Relaxed structures: ZrCuSi2

Biaxial strain was applied to ZrCuSi2 in the (001) plane. Positive strain is tensile. Indices refer to the conventional cell of the ordered crystal (P4/nmm). The atoms and the rest of the lattice relaxed, so that the only stress is the imposed one.

ZrCuSi2 (P4/nmm), relaxed in LDA (CP2K):
{"group": "P4/nmm", "origin": 2, "cell": {"a": 3.649, "c": 8.912}, "sites": [["Cu", "2a", 0.25, 0.75, 0], ["Si", "2b", 0.25, 0.75, 0.5], ["Si", "2c", 0.25, 0.25, 0.1702], ["Zr", "2c", 0.25, 0.25, 0.7356]]}

ZrCuSi2 (P4/nmm), -1% biaxial strain in the (001) plane, relaxed in r2SCAN (VASP):
{"group": "P4/nmm", "origin": 2, "cell": {"a": 3.651, "c": 9.192}, "sites": [["Cu", "2a", 0.25, 0.75, 0], ["Si", "2b", 0.25, 0.75, 0.5], ["Si", "2c", 0.25, 0.25, 0.1665], ["Zr", "2c", 0.25, 0.25, 0.734]]}

ZrCuSi2 (P4/nmm), -1% biaxial strain in the (001) plane, relaxed in PBEsol (VASP):
{"group": "P4/nmm", "origin": 2, "cell": {"a": 3.638, "c": 9.056}, "sites": [["Cu", "2a", 0.25, 0.75, 0], ["Si", "2b", 0.25, 0.75, 0.5], ["Si", "2c", 0.25, 0.25, 0.1709], ["Zr", "2c", 0.25, 0.25, 0.7346]]}

ZrCuSi2 (P4/nmm), -1% biaxial strain in the (001) plane, relaxed in LDA (CP2K):
{"group": "P4/nmm", "origin": 2, "cell": {"a": 3.612, "c": 9.001}, "sites": [["Cu", "2a", 0.25, 0.75, 0], ["Si", "2b", 0.25, 0.75, 0.5], ["Si", "2c", 0.25, 0.25, 0.1701], ["Zr", "2c", 0.25, 0.25, 0.7346]]}

ZrCuSi2 (P4/nmm), -2% biaxial strain in the (001) plane, relaxed in r2SCAN (VASP):
{"group": "P4/nmm", "origin": 2, "cell": {"a": 3.614, "c": 9.284}, "sites": [["Cu", "2a", 0.25, 0.75, 0], ["Si", "2b", 0.25, 0.75, 0.5], ["Si", "2c", 0.25, 0.25, 0.1664], ["Zr", "2c", 0.25, 0.25, 0.7329]]}

ZrCuSi2 (P4/nmm), -2% biaxial strain in the (001) plane, relaxed in PBEsol (VASP):
{"group": "P4/nmm", "origin": 2, "cell": {"a": 3.601, "c": 9.147}, "sites": [["Cu", "2a", 0.25, 0.75, 0], ["Si", "2b", 0.25, 0.75, 0.5], ["Si", "2c", 0.25, 0.25, 0.1706], ["Zr", "2c", 0.25, 0.25, 0.7335]]}

ZrCuSi2 (P4/nmm), -2% biaxial strain in the (001) plane, relaxed in LDA (CP2K):
{"group": "P4/nmm", "origin": 2, "cell": {"a": 3.575, "c": 9.091}, "sites": [["Cu", "2a", 0.25, 0.75, 0], ["Si", "2b", 0.25, 0.75, 0.5], ["Si", "2c", 0.25, 0.25, 0.1699], ["Zr", "2c", 0.25, 0.25, 0.7335]]}

ZrCuSi2 (P4/nmm), -3% biaxial strain in the (001) plane, relaxed in r2SCAN (VASP):
{"group": "P4/nmm", "origin": 2, "cell": {"a": 3.577, "c": 9.384}, "sites": [["Cu", "2a", 0.25, 0.75, 0], ["Si", "2b", 0.25, 0.75, 0.5], ["Si", "2c", 0.25, 0.25, 0.166], ["Zr", "2c", 0.25, 0.25, 0.7317]]}

ZrCuSi2 (P4/nmm), -3% biaxial strain in the (001) plane, relaxed in PBEsol (VASP):
{"group": "P4/nmm", "origin": 2, "cell": {"a": 3.564, "c": 9.244}, "sites": [["Cu", "2a", 0.25, 0.75, 0], ["Si", "2b", 0.25, 0.75, 0.5], ["Si", "2c", 0.25, 0.25, 0.1701], ["Zr", "2c", 0.25, 0.25, 0.7324]]}

ZrCuSi2 (P4/nmm), -3% biaxial strain in the (001) plane, relaxed in LDA (CP2K):
{"group": "P4/nmm", "origin": 2, "cell": {"a": 3.539, "c": 9.187}, "sites": [["Cu", "2a", 0.25, 0.75, 0], ["Si", "2b", 0.25, 0.75, 0.5], ["Si", "2c", 0.25, 0.25, 0.1695], ["Zr", "2c", 0.25, 0.25, 0.7324]]}

ZrCuSi2 (P4/nmm), -3% biaxial strain in the (001) plane, other dimensions held, relaxed in r2SCAN (VASP):
{"group": "P4/nmm", "origin": 2, "cell": {"a": 3.577, "c": 9.103}, "sites": [["Cu", "2a", 0.25, 0.75, 0], ["Si", "2b", 0.25, 0.75, 0.5], ["Si", "2c", 0.25, 0.25, 0.1689], ["Zr", "2c", 0.25, 0.25, 0.7335]]}

ZrCuSi2 (P4/nmm), -3% biaxial strain in the (001) plane, other dimensions held, relaxed in PBEsol (VASP):
{"group": "P4/nmm", "origin": 2, "cell": {"a": 3.564, "c": 8.968}, "sites": [["Cu", "2a", 0.25, 0.75, 0], ["Si", "2b", 0.25, 0.75, 0.5], ["Si", "2c", 0.25, 0.25, 0.1731], ["Zr", "2c", 0.25, 0.25, 0.734]]}

ZrCuSi2 (P4/nmm), -3% biaxial strain in the (001) plane, other dimensions held, relaxed in LDA (CP2K):
{"group": "P4/nmm", "origin": 2, "cell": {"a": 3.539, "c": 8.915}, "sites": [["Cu", "2a", 0.25, 0.75, 0], ["Si", "2b", 0.25, 0.75, 0.5], ["Si", "2c", 0.25, 0.25, 0.1723], ["Zr", "2c", 0.25, 0.25, 0.734]]}
